Trigonal Hf2Mo3N5 from first principles

This crystal was derived from Hf2Nb3N5 (R-3m; itself made from NbN by substitution) by replacing Nb by Mo.

Method
The geometry is from PBEsol (VASP, 520 eV cutoff) under symmetry constraints. Values from the machine-learned potential PET-OMAD-S follow a separate relaxation.

Computing times, on virtual CPUs of a shared server
Method | k-points | One run
PBEsol (VASP) | 11×11×11 | 3.2 min on 4 CPUs
PET-OMAD-S | n/a | under 1 s on 1 CPU
One run is the wall time to compute the 10-atom cell from scratch, at fixed geometry with those k-points, plus any analysis of its bands, orbitals and charges, which differs between methods.

A machine-learned potential finds that this structure, once disturbed, distorts and gains at least 89 meV per atom. In a related crystal, the density of states at E_F still moved on a denser k-mesh. The density of states is a broadened average over interpolated bands, and can be 20% or more from the value at the Fermi level itself.

Structure
The crystal is trigonal (R-3m). Its primitive cell in extended XYZ format, in Å:
10
Lattice="-1.5936 2.7603 0 1.5936 2.7603 0 -1.5936 -0.9201 -11.888" pbc="T T T"
N -1.594 2.76 -7.003
N -1.594 0.92 -9.351
N 0 0 0
N 0 3.68 -2.538
N 0 1.84 -4.885
Mo 0 1.84 -8.152
Mo -1.594 2.76 -3.736
Mo -1.594 0.92 -5.944
Hf -1.594 2.76 -10.588
Hf 0 1.84 -1.3

Properties
Method | Formation energy (eV/atom) | Volume per atom (Å³) | Bulk modulus (GPa) | Density of states at E_F (states/eV per atom)
PBEsol | −0.948 | 10.46 | n/a | 0.56
PET-OMAD-S | −0.922 | 10.45 | 286 | n/a

It has no band gap in PBEsol, and the states at the Fermi level are mainly Mo d.

Stability
At 0 K, PET-OMAD-S finds it unstable, with imaginary vibration at the zone centre (down to 172i cm⁻¹).